Relaxed structures from a DFT study of interstitial As in LiTaO3 (R3c)

They can include metastable forms and reference structures, such as a clean host or a free molecule. Learned potentials proposed many of the starting structures, and made any amorphous part.

A periodic cell (AsLi16O48Ta16, charge +3), relaxed in HSE06:
81
Lattice="5.1374 -8.8982 0 -5.1374 -8.8982 0 -5.1374 -2.9661 -9.201" pbc="T T T"
Li -7.658 -16.273 -9.191
Ta -5.135 -14.772 -8.536
Ta -7.626 -10.386 -8.548
Ta -5.073 -5.894 -8.474
Ta -2.536 -10.362 -8.372
O -4.146 -16.13 -7.565
O -6.746 -15.057 -7.589
O -7.023 -8.825 -7.592
O -4.147 -19.408 -7.527
O -1.609 -14.992 -7.531
O -4.484 -13.272 -7.539
O -6.689 -11.68 -7.499
O -1.516 -11.658 -7.458
O -4.194 -10.517 -7.473
O -1.876 -8.825 -7.482
O -4.102 -7.19 -7.477
O -4.485 -4.351 -7.499
Li -7.709 -13.407 -6.954
Li -2.538 -13.314 -7.014
Li -5.11 -8.806 -6.857
Li 0.006 -8.815 -6.817
Ta -2.581 -16.308 -6.387
Ta -5.135 -11.802 -6.252
Ta 0.158 -11.711 -6.237
Ta -2.512 -7.393 -6.189
O -3.434 -12.013 -5.267
O -2.945 -5.755 -5.304
O -3.573 -17.52 -5.209
O -3.082 -14.774 -5.207
O -5.971 -13.153 -5.16
O -5.736 -10.361 -5.179
O -0.569 -10.274 -5.214
O -3.589 -8.621 -5.186
O -6.207 -7.778 -5.207
O -0.897 -7.607 -5.197
O -3.415 -3.131 -5.222
O -0.904 -13.05 -5.126
Li -5.044 -14.888 -4.693
Li -2.567 -19.207 -4.596
Li -2.506 -10.262 -4.605
As -0.046 -14.561 -4.458
Ta -2.692 -13.183 -3.951
Li -2.577 -16.308 -3.875
Ta -5.138 -8.92 -3.877
Ta 0.025 -8.876 -3.865
Ta -2.336 -4.392 -3.933
O -1.423 -14.625 -3.12
O 0.923 -13.626 -3.135
O -1.67 -17.894 -2.89
O -4.172 -13.519 -2.883
O -1.928 -11.778 -2.919
O -4.124 -10.192 -2.895
O 1.037 -10.172 -2.899
O -1.619 -9.07 -2.917
O -4.518 -7.355 -2.902
O 0.783 -7.337 -2.918
O -1.508 -5.726 -2.878
O -1.887 -2.87 -2.903
Li -2.538 -7.388 -2.388
Li 0 -11.83 -2.337
Li 0.011 -2.913 -2.173
Li 2.517 -7.521 -1.792
Ta -2.551 -10.354 -1.599
Ta 2.594 -10.365 -1.567
Ta 0.069 -5.915 -1.553
Ta 0.045 -14.859 -1.497
O -0.592 -13.27 -0.711
O -0.986 -16.116 -0.582
O 1.594 -11.687 -0.643
O -3.542 -11.642 -0.596
O -0.899 -10.56 -0.642
O -3.178 -8.808 -0.622
O -0.943 -7.248 -0.62
O 1.703 -6.15 -0.591
O -3.438 -6.094 -0.648
O -0.55 -4.391 -0.604
O -0.899 -1.688 -0.62
O 1.999 -8.839 -0.541
Li 0.071 -8.908 -0.117
Li -2.49 -4.405 -0.142
Li -5.121 -8.925 -0.029

A periodic cell (AsLi16O48Ta16, charge +3), relaxed in HSE06:
81
Lattice="5.1374 -8.8982 0 -5.1374 -8.8982 0 -5.1374 -2.9661 -9.201" pbc="T T T"
Li -0.039 -11.902 -9.076
Li -5.071 -11.771 -8.694
Ta -7.691 -10.448 -8.455
Ta -2.576 -10.416 -8.465
Ta -5.159 -5.97 -8.498
Ta -5.092 -14.858 -8.389
O -6.786 -15.093 -7.607
O -4.179 -19.571 -7.502
O -4.147 -16.219 -7.547
O -1.667 -15.085 -7.52
O -4.518 -13.335 -7.487
O -6.668 -11.745 -7.495
O -1.556 -11.725 -7.521
O -7.037 -8.906 -7.524
O -1.928 -8.885 -7.548
O -4.147 -7.288 -7.538
O -4.532 -4.461 -7.503
O -4.189 -10.655 -7.441
Li -5.139 -17.885 -7.042
Li -5.096 -8.956 -7.011
Li -2.541 -13.349 -6.929
Li -2.581 -4.509 -6.89
Ta -2.524 -16.384 -6.251
Ta -0.002 -11.946 -6.173
Ta -2.617 -7.456 -6.231
Ta -5.139 -11.908 -6.077
O -3.574 -17.682 -5.287
O -0.944 -7.622 -5.263
O -3.175 -5.91 -5.291
O -3.245 -14.883 -5.23
O -6.137 -13.24 -5.176
O -1.039 -13.218 -5.195
O -3.51 -12.135 -5.156
O -5.827 -10.393 -5.172
O -0.662 -10.391 -5.235
O -3.586 -8.762 -5.237
O -6.072 -7.646 -5.197
O -3.531 -3.23 -5.179
Li -2.579 -10.428 -4.708
Li -5.087 -5.902 -4.651
Li 2.505 -10.451 -4.555
Li -0.066 -5.981 -4.516
Ta -0.016 -8.899 -4.091
Ta -5.188 -8.934 -3.956
Ta -2.625 -13.561 -3.944
Ta -2.566 -4.513 -3.891
O 0.939 -13.836 -2.999
O -4.157 -10.3 -2.964
O -1.596 -18.024 -2.873
O -1.568 -14.751 -2.919
O -4.228 -13.646 -2.911
O 1.063 -10.015 -2.909
O -1.59 -9.216 -2.903
O -4.44 -7.526 -2.866
O 0.541 -7.429 -2.911
O -1.567 -5.795 -2.896
O -2.035 -2.964 -2.89
O -1.981 -11.97 -2.824
Li -2.475 -7.462 -2.393
Li 2.504 -7.454 -2.296
Li -0.073 -3.08 -2.305
As -0.248 -11.959 -2.157
Ta -2.77 -10.361 -1.654
Ta 0.068 -15.059 -1.636
Ta 2.586 -10.378 -1.583
Li -0.011 -8.898 -1.575
Ta -0.009 -5.97 -1.566
O -0.58 -13.257 -0.834
O -0.885 -10.735 -0.823
O -1.024 -16.208 -0.6
O -3.607 -11.717 -0.614
O 1.541 -11.691 -0.601
O -3.22 -8.907 -0.589
O 1.82 -8.889 -0.594
O -0.959 -7.39 -0.615
O -3.504 -6.21 -0.58
O 1.622 -6.191 -0.6
O -0.661 -4.444 -0.622
O -0.942 -1.71 -0.597
Li -2.578 -4.49 -0.086
Li 2.54 -4.466 -0.035

A periodic cell (AsLi16O48Ta16, charge +3), relaxed in DD-RSH-CAM:
81
Lattice="5.1374 -8.8982 0 -5.1374 -8.8982 0 -5.1374 -2.9661 -9.201" pbc="T T T"
Li -7.659 -16.276 -9.198
Ta -5.134 -14.771 -8.536
Ta -7.622 -10.384 -8.544
Ta -5.074 -5.894 -8.475
Ta -2.537 -10.362 -8.372
O -4.138 -16.107 -7.557
O -6.736 -15.072 -7.592
O -7.042 -8.827 -7.583
O -4.137 -19.424 -7.522
O -1.595 -15.007 -7.526
O -4.505 -13.272 -7.538
O -6.68 -11.66 -7.49
O -1.511 -11.648 -7.455
O -4.177 -10.536 -7.469
O -1.898 -8.832 -7.476
O -4.096 -7.176 -7.479
O -4.498 -4.355 -7.498
Li -7.71 -13.412 -6.962
Li -2.541 -13.317 -7.025
Li -5.106 -8.801 -6.867
Li 0.003 -8.814 -6.823
Ta -2.578 -16.305 -6.38
Ta -5.129 -11.8 -6.252
Ta 0.158 -11.712 -6.243
Ta -2.514 -7.392 -6.191
O -3.443 -12.029 -5.26
O -2.92 -5.756 -5.302
O -3.576 -17.504 -5.198
O -3.074 -14.778 -5.198
O -5.975 -13.129 -5.155
O -5.713 -10.353 -5.184
O -0.552 -10.279 -5.216
O -3.593 -8.6 -5.183
O -6.228 -7.787 -5.194
O -0.906 -7.621 -5.199
O -3.427 -3.139 -5.22
O -0.897 -13.049 -5.11
Li -5.052 -14.89 -4.7
Li -2.563 -19.207 -4.605
Li -2.504 -10.257 -4.612
As -0.059 -14.539 -4.443
Ta -2.695 -13.185 -3.952
Li -2.587 -16.311 -3.876
Ta -5.139 -8.91 -3.883
Ta 0.024 -8.878 -3.871
Ta -2.337 -4.393 -3.941
O 0.92 -13.638 -3.15
O -1.404 -14.613 -3.136
O -1.66 -17.904 -2.89
O -4.158 -13.536 -2.879
O -1.948 -11.784 -2.915
O -4.12 -10.166 -2.891
O 1.043 -10.157 -2.899
O -1.606 -9.084 -2.917
O -4.53 -7.35 -2.898
O 0.766 -7.343 -2.915
O -1.505 -5.71 -2.877
O -1.905 -2.876 -2.901
Li -2.526 -7.389 -2.394
Li -0.004 -11.82 -2.343
Li 0.01 -2.911 -2.179
Li 2.51 -7.533 -1.795
Ta -2.554 -10.354 -1.599
Ta 2.594 -10.365 -1.57
Ta 0.065 -5.916 -1.554
Ta 0.047 -14.868 -1.491
O -0.572 -13.275 -0.712
O -0.996 -16.103 -0.583
O 1.59 -11.666 -0.639
O -3.548 -11.628 -0.598
O -0.91 -10.574 -0.638
O -3.153 -8.811 -0.613
O -0.946 -7.231 -0.611
O 1.691 -6.168 -0.593
O -3.448 -6.111 -0.642
O -0.537 -4.394 -0.604
O -0.908 -1.702 -0.621
O 2.013 -8.844 -0.542
Li -2.49 -4.405 -0.153
Li 0.071 -8.909 -0.134
Li -5.119 -8.93 -0.035

A periodic cell (AsLi16O48Ta16, net moment 1 μB), relaxed in DD-RSH-CAM:
81
Lattice="5.1374 -8.8982 0 -5.1374 -8.8982 0 -5.1374 -2.9661 -9.201" pbc="T T T"
Li -2.588 -7.474 -9.129
Li -5.2 -11.932 -8.702
Ta -5.157 -14.862 -8.502
Ta -7.702 -10.409 -8.512
Ta -2.597 -10.446 -8.515
Ta -5.147 -5.979 -8.539
O -1.627 -15.097 -7.559
O -1.56 -11.722 -7.554
O -7.085 -8.873 -7.584
O -4.514 -4.438 -7.575
O -4.191 -19.551 -7.523
O -4.115 -16.126 -7.532
O -6.785 -15.098 -7.534
O -4.561 -13.344 -7.485
O -6.703 -11.677 -7.484
O -4.206 -10.684 -7.487
O -1.993 -8.917 -7.531
O -4.139 -7.264 -7.535
Li -5.129 -17.832 -7.13
Li -7.695 -13.396 -6.956
Li -2.546 -13.385 -6.879
Li -5.156 -8.958 -6.872
Ta -2.538 -16.333 -6.241
Ta 0.003 -11.954 -6.25
Ta -2.595 -7.477 -6.228
Ta -5.098 -11.908 -6.112
O -1.059 -13.313 -5.428
O -3.575 -17.656 -5.302
O -6.062 -7.706 -5.275
O -0.934 -7.646 -5.273
O -3.172 -5.935 -5.266
O -3.168 -14.861 -5.234
O -6.114 -13.24 -5.195
O -3.493 -12.172 -5.21
O -5.752 -10.399 -5.179
O -0.645 -10.405 -5.247
O -3.57 -8.75 -5.212
O -3.526 -3.276 -5.244
Li -5.032 -6.079 -4.662
Li -5.056 -14.852 -4.573
Li -2.652 -10.453 -4.566
Li -2.564 -1.528 -4.579
Ta -0.002 -8.929 -4.094
Ta -2.44 -13.494 -3.896
Ta -5.16 -8.918 -3.858
Ta -2.512 -4.521 -3.942
O 1.038 -13.822 -2.96
O -2.281 -11.72 -2.971
O -1.617 -18.062 -2.898
O -1.671 -14.967 -2.921
O -4.155 -13.663 -2.892
As -0.414 -12.294 -2.909
O 1.106 -9.979 -2.944
O -1.537 -9.175 -2.875
O -4.529 -7.417 -2.92
O 0.546 -7.431 -2.925
O -1.537 -5.778 -2.922
O -2.028 -2.959 -2.944
O -4.173 -10.154 -2.849
Li 2.486 -7.589 -2.39
Li -5.008 -11.913 -2.346
Li -2.61 -7.38 -2.296
Ta -0.099 -14.879 -1.595
Ta 2.545 -10.459 -1.602
Ta -2.581 -10.35 -1.552
Li 0.005 -8.91 -1.572
Ta 0.035 -5.946 -1.63
O -1.035 -16.208 -0.597
O -3.56 -11.693 -0.601
O 1.553 -11.707 -0.592
O -3.244 -8.854 -0.621
O 1.842 -8.912 -0.626
O -0.988 -7.33 -0.643
O -3.573 -6.216 -0.626
O 1.604 -6.208 -0.588
O -0.619 -4.433 -0.649
O -0.963 -1.741 -0.627
O -0.958 -10.483 -0.513
O -0.674 -13.443 -0.45
Li 5.111 -8.928 -0.011
Li -2.596 -4.502 -0.021

A periodic cell (AsLi16O48Ta16, charge +4, atomic moments summing to 0.9 μB), relaxed in r2SCAN:
81
Lattice="5.1374 -8.8982 0 -5.1374 -8.8982 0 -5.1374 -2.9661 -9.201" pbc="T T T"
Li 0 -11.911 -9.067
Li -5.103 -11.861 -8.709
Ta -7.685 -10.451 -8.465
Ta -2.593 -10.42 -8.461
Ta -5.164 -5.997 -8.493
Ta -5.149 -14.859 -8.352
O -6.826 -15.046 -7.551
O -4.192 -19.577 -7.53
O -4.166 -16.225 -7.539
O -1.689 -15.093 -7.545
O -4.482 -13.342 -7.48
O -6.666 -11.757 -7.485
O -1.567 -11.746 -7.542
O -7.05 -8.905 -7.527
O -1.946 -8.872 -7.549
O -4.166 -7.313 -7.514
O -4.517 -4.47 -7.532
O -4.21 -10.651 -7.447
Li -5.156 -17.91 -7.055
Li -5.145 -8.961 -6.969
Li -2.532 -13.377 -6.899
Li -2.607 -4.453 -6.897
Ta -2.548 -16.384 -6.229
Ta -0.004 -11.955 -6.201
Ta -2.65 -7.445 -6.221
Ta -5.127 -11.886 -6.082
O -0.676 -10.386 -5.28
O -0.942 -7.61 -5.271
O -3.565 -17.705 -5.248
O -3.223 -14.865 -5.221
O -6.128 -13.249 -5.174
O -1.034 -13.246 -5.232
O -5.824 -10.374 -5.169
O -3.58 -8.785 -5.214
O -6.061 -7.655 -5.221
O -3.228 -5.934 -5.206
O -3.51 -3.243 -5.218
O -3.501 -12.108 -5.137
Li -2.558 -10.442 -4.628
Li -5.147 -5.943 -4.63
Li -2.624 -1.564 -4.622
Li 0 -5.977 -4.534
Ta -0.072 -8.894 -4.115
Ta -5.153 -8.918 -3.956
Ta -2.585 -13.503 -3.923
Ta -2.521 -4.492 -3.914
O -1.659 -17.991 -2.905
O -1.541 -14.738 -2.915
O -4.211 -13.66 -2.914
O 0.886 -13.525 -2.884
O -1.849 -11.925 -2.875
O -4.162 -10.278 -2.944
O 0.923 -10.261 -2.892
O -1.616 -9.198 -2.928
O 0.568 -7.492 -2.908
O -4.458 -7.408 -2.934
O -1.597 -5.809 -2.889
O -1.977 -2.935 -2.921
Li -2.52 -7.47 -2.334
Li 2.494 -7.406 -2.308
Li -0.025 -3.086 -2.308
As -0.002 -11.929 -2.079
Ta 0.027 -15.028 -1.599
Ta -2.721 -10.401 -1.637
Ta 2.662 -10.326 -1.625
Li -0.032 -8.914 -1.572
Ta -0.013 -5.984 -1.573
O -0.599 -13.244 -0.773
O 1.452 -11.755 -0.763
O -0.854 -10.671 -0.765
O -1.01 -16.213 -0.593
O -3.602 -11.76 -0.636
O -3.209 -8.921 -0.605
O 1.809 -8.913 -0.616
O -0.954 -7.407 -0.619
O -3.488 -6.212 -0.608
O 1.637 -6.211 -0.624
O -0.665 -4.456 -0.629
O -0.946 -1.717 -0.593
Li -2.585 -13.4 -0.071
Li -2.592 -4.505 -0.073
